Computed properties of C12Cl8N4O2 (C2/m)

C12Cl8N4O2 was derived from C12H8N4O2 (C2/m) by replacing H by Cl.

Method
The geometry is from r2SCAN+D3(BJ) (our DFT code, 500 eV cutoff) under symmetry constraints. Values from the hybrid HSE06+D3(BJ) (our DFT code) follow a separate relaxation.

Computing times, on virtual CPUs of a shared AMD EPYC server
Method | k-points | One run
r2SCAN+D3(BJ) (our DFT code) | 4×4×2 | 57 s on 1 CPU
r2SCAN+D3(BJ) (GPAW) | 4×4×2 | not given
r2SCAN+rVV10 (VASP) | 4×4×2 | not given
MGGAC (VASP) | 4×4×2 | not given
HISS (our DFT code) | 2×2×1 | 78 s on 1 CPU
HSE06+D3(BJ) (our DFT code) | 3×3×2 | 1.8 min on 2 CPUs
One run is the wall time to compute the 26-atom cell from scratch, at fixed geometry with those k-points, plus any analysis of its bands, orbitals and charges, which differs between methods. Semilocal runs correct the energies, forces and stresses of HSE06+D3(BJ) (our DFT code) for a coarse k-mesh, and a single run's time leaves them out.

An atom moved by 1.0 Å as the cell relaxed, so its bonds may not be those that it was built with. The cell's proportions changed by 26% as it relaxed. A machine-learned potential finds that this structure, once disturbed, distorts and gains at least 25 meV per atom. The formation energy's elemental references include diamond-cubic C. HSE06+D3(BJ) (our DFT code): In tests on layered crystals, this functional made a layer's own lattice about 1% too small, and put the layers about 3% too close. The HSE06+D3(BJ) k-mesh is coarse, which can put its gap about 0.05 eV off.

Structure
data_C12Cl8N4O2
_symmetry_space_group_name_H-M 'C2/m'
_symmetry_Int_Tables_number 12
_cell_length_a 9.286
_cell_length_b 6.741
_cell_length_c 13.133
_cell_angle_alpha 90
_cell_angle_beta 91.02
_cell_angle_gamma 90
loop_
_atom_site_label
_atom_site_fract_x
_atom_site_fract_y
_atom_site_fract_z
Cl1 0.1689 0 0.5312
Cl2 0.0619 0 0.7808
Cl3 0.1904 0 0.03
Cl4 0.5072 0 0.1378
C1 0.5639 0 0.4038
C2 0.4047 0 0.4054
C3 0.3461 0 0.5
C4 0.1201 0 0.2336
C5 0.2232 0 0.1569
C6 0.3554 0 0.2068
N1 0.326 0 0.3121
N2 0.1797 0 0.3242
O1 0.6251 0 0.3232

Properties
Band gap (eV): r2SCAN+D3(BJ) gives 1.15, HSE06+D3(BJ) gives 2.00
Formation energy (eV/atom): r2SCAN+D3(BJ) gives −0.002, HSE06+D3(BJ) gives 0.041
Volume per atom (Å³): r2SCAN+D3(BJ) gives 15.81, HSE06+D3(BJ) gives 16.10
Harmonic-mean hole mass (m_e): r2SCAN+D3(BJ) gives 1.98, HSE06+D3(BJ) gives 2.07

In r2SCAN+D3(BJ) the gap is indirect; the valence edge is mainly C p and Cl p; the conduction edge is mainly C p and O p.

Stability
At 0 K, rVV10 in our DFT code finds it unstable, with imaginary vibration at the zone centre (down to 93i cm⁻¹).